Relaxed structures: Sn3Ge5

In Sn3Ge5, a fraction x of the Sn atoms was replaced by Si. Every composition used one cell of 16 atoms with 6 of these sites, and the atoms and the lattice relaxed.

Sn2SiGe5 (Ima2), relaxed in PBE:
{"group": "Ima2", "cell": {"a": 8.419, "b": 8.438, "c": 11.905}, "sites": [["Ge", "4a", 0, 0, 0.3744], ["Ge", "4a", 0, 0, 0.8843], ["Ge", "4b", 0.25, 0.5115, 0.7516], ["Ge", "8c", 0.0114, 0.7495, 0.4979], ["Si", "4b", 0.25, 0.7406, 0.6204], ["Sn", "4b", 0.25, 0.2414, 0.1212], ["Sn", "4b", 0.25, 0.5118, 0.2523]]}

Si3Ge5 (Amm2), relaxed in PBE:
{"group": "Amm2", "cell": {"a": 3.988, "b": 7.97, "c": 11.28}, "sites": [["Ge", "2a", 0, 0, 0.9968], ["Ge", "2b", 0.5, 0, 0.1251], ["Ge", "2b", 0.5, 0, 0.6217], ["Ge", "4e", 0.5, 0.25, 0.2533], ["Si", "2a", 0, 0, 0.4969], ["Si", "4d", 0, 0.2467, 0.3765]]}
